Relaxed structures: TiSi3O8

In TiSi3O8, every Ti atom was replaced by Zr or Sn. Each began in the structure of TiSi3O8, and the atoms and the lattice relaxed within its symmetry.

ZrSi3O8 (P3m1), held on the lattice of TiSi3O8, relaxed in PBEsol (VASP):
{"group": "P3m1", "cell": {"a": 5.381, "c": 8.979}, "sites": [["O", "1b", "1/3", "2/3", 0.2872], ["O", "1c", "2/3", "1/3", 0.7368], ["O", "3d", 0.5002, 0.0004, 0.5125], ["O", "3d", 0.5097, 0.0193, 0.9758], ["Si", "1b", "1/3", "2/3", 0.4638], ["Si", "1c", "2/3", "1/3", 0.5614], ["Si", "1c", "2/3", "1/3", 0.9114], ["Zr", "1b", "1/3", "2/3", 0.0744]]}
